Relaxed structures: CuGaSeTe

In CuGaSeTe, one Se atom in 8 was replaced by P, Br or Sb. All runs used one cell of 32 atoms, in which the atoms and the lattice relaxed.

P substituting for Se in CuGaSeTe (I212121), 1 in 8, relaxed in LDA:
32
Lattice="5.6904 5.671 0.001 -5.6904 5.671 0.001 0 -5.6689 11.4347" pbc="T T T"
Se 0.04 4.249 0.039
Se -2.879 7.089 0.001
P 2.735 7.089 0.001
Ga -1.526 2.732 1.246
Cu 1.481 5.751 1.234
Cu -4.273 5.653 1.285
Ga -1.401 8.523 1.329
Te -0.002 1.328 2.839
Te -2.817 4.348 2.843
Te 2.842 4.377 2.838
Te 0.002 6.975 2.857
Cu -1.411 0.004 4.414
Ga -4.263 2.85 4.357
Ga 1.432 2.832 4.358
Cu -1.423 5.667 4.435
Se -0.043 -1.417 5.718
Se -2.802 1.42 5.708
Se 2.888 1.418 5.729
Se -0.025 4.254 5.719
Cu -1.423 2.841 7.002
Cu 4.279 2.834 7.022
Ga 1.427 -0.012 7.079
Ga 1.432 5.677 7.079
Te -0.002 -4.161 8.596
Te 0.002 1.534 8.58
Te 2.842 4.132 8.6
Te -2.817 4.16 8.595
Ga -1.401 -0.014 10.108
Cu 1.417 -2.815 10.151
Ga 4.165 0.106 10.19
Cu 1.481 2.758 10.203
Se 0.04 4.26 11.399

Br substituting for Se in CuGaSeTe (I212121), 1 in 8, relaxed in LDA:
32
Lattice="5.7654 5.7717 0.0165 -5.7654 5.7717 0.0165 0 -5.739 11.3785" pbc="T T T"
Se -2.919 7.215 0.021
Br 2.823 7.215 0.021
Se 0.066 10.08 0.091
Cu -4.332 5.817 1.317
Ga -1.37 3.059 1.443
Cu 1.334 5.689 1.371
Ga -1.455 8.64 1.383
Te -0.007 1.374 2.862
Te -2.915 4.513 2.921
Te 2.899 4.452 2.855
Te 0.005 7.13 2.894
Cu -1.433 0.011 4.409
Ga -4.316 2.898 4.388
Ga 1.452 2.911 4.37
Cu -1.429 5.807 4.465
Se -0.042 -1.427 5.693
Se -2.83 1.44 5.689
Se 2.935 1.479 5.714
Se -0.03 4.345 5.71
Ga 1.449 0.02 7.015
Cu -1.429 2.884 6.955
Cu 4.332 2.907 6.994
Ga 1.452 5.78 7.05
Te -0.007 -4.227 8.525
Te 0.005 1.56 8.525
Te -2.915 4.177 8.499
Te 2.899 4.239 8.565
Ga 4.396 -0.141 9.96
Ga -1.455 0.05 10.037
Cu 1.334 3.002 10.049
Cu 1.434 -2.898 10.087
Se 0.066 -1.39 11.329

Sb substituting for Se in CuGaSeTe (I212121), 1 in 8, relaxed in LDA:
32
Lattice="5.7351 5.7227 0.015 -5.7351 5.7227 0.015 0 -5.693 11.4786" pbc="T T T"
Se 0.048 4.268 0.02
Se -2.892 7.153 0.019
Sb 2.66 7.153 0.019
Cu -4.293 5.725 1.319
Ga -1.456 2.857 1.381
Cu 1.305 5.643 1.437
Ga -1.427 8.603 1.352
Te 0.05 1.368 2.888
Te 2.889 4.407 2.893
Te -2.83 4.455 2.918
Te -0.053 7.077 2.947
Cu -1.38 0.006 4.42
Ga -4.285 2.899 4.377
Ga 1.48 2.861 4.429
Cu -1.449 5.75 4.551
Se -0.017 -1.416 5.743
Se -2.814 1.431 5.672
Se 2.921 1.46 5.829
Se 0.001 4.307 5.758
Cu -1.449 2.864 6.965
Ga 1.45 -0.008 7.125
Cu 4.355 2.885 7.081
Ga 1.48 5.753 7.088
Te 0.05 -4.2 8.598
Te -0.053 1.537 8.57
Te -2.83 4.159 8.599
Te 2.889 4.207 8.623
Ga 4.279 0.034 10.12
Cu 1.305 2.971 10.079
Cu 1.442 -2.834 10.182
Ga -1.427 0.011 10.164
Se 0.048 4.345 11.496
